Crystal record: RuBi2 (Fm-3m)

RuBi2 was modelled from IrBi2 (C2/m) by replacing Ir by Ru, then relaxing it anew from a structure of space group Fm-3m.

The geometry is from r2SCAN (our DFT code, 500 eV cutoff) under symmetry constraints. Values from the hybrid HSE06 (our DFT code), PBEsol (our DFT code) and the machine-learned potential PET-OMat-S follow a separate relaxation.

Computing times, on virtual CPUs of a shared AMD EPYC server
Method | k-points | One run
r2SCAN (our DFT code) | 9×9×9 | 16 s on 1 CPU
r2SCAN (VASP) | 9×9×9 | not given
PBEsol (our DFT code) | 9×9×9 | 12 s on 1 CPU
SCAN (VASP) | 9×9×9 | not given
HSE06 (our DFT code) | 7×7×7 | 29 s on 2 CPUs
PET-OMat-S | n/a | under 1 s on 1 CPU
PBEsol+DMFT (w2dynamics) | 8×8×8 | not given
One run is the wall time to compute the 3-atom cell from scratch, at fixed geometry with those k-points, plus any analysis of its bands, orbitals and charges, which differs between methods. DMFT's k-points and times are for primitive cells, which can have fewer atoms, and one run covers its bands and all the iterations of its loop.

The Fermi velocity is from interpolated bands, which at times puts it 10 to 20% too low. HSE06 tends to make a metal's bands too wide and its moments too large, so a GGA is often nearer to measurement. The density of states is a broadened average over interpolated bands, and can be 20% or more from the value at the Fermi level itself.

Property | r2SCAN | HSE06 | PBEsol | PET-OMat-S
Formation energy (eV/atom) | 0.240 | 0.132 | 0.213 | 0.274
Volume per atom (Å³) | 24.45 | 23.92 | 23.93 | 24.97
Bulk modulus (GPa) | n/a | n/a | 105 | 85
Density of states at E_F (states/eV per atom) | 0.66 | 0.55 | 0.69 | n/a
Highest phonon at Γ (cm⁻¹) | n/a | 147 | 142 | 132
Mean Fermi velocity (10⁵ m/s) | 5.8 | 7.1 | 5.6 | n/a

It has no band gap in r2SCAN, and the states at the Fermi level are mainly Ru d and Bi p. It has none in HSE06 either. Dynamical mean-field theory (PBEsol+DMFT in w2dynamics; U = 4.7 eV and J = 0.62 eV on Ru d) describes the paramagnet at 600 K. Such results depend on U and J. The paramagnet is a Fermi liquid. It has a mass enhancement of 1.1 and no large unscreened d moment.

At 0 K, HSE06 finds almost no stiffness against one strain. In r2SCAN another structure, of space group Pnnm, lies 156 meV/atom lower.

The crystal is cubic (Fm-3m). Its primitive cell in JSON:
{"lattice_angstrom": [[0.0, 3.3224, 3.3224], [3.3224, 0.0, 3.3224], [3.3224, 3.3224, 0.0]], "species": ["Ru", "Bi", "Bi"], "fractional": [[0.0, 0.0, 0.0], [0.25, 0.25, 0.25], [0.75, 0.75, 0.75]]}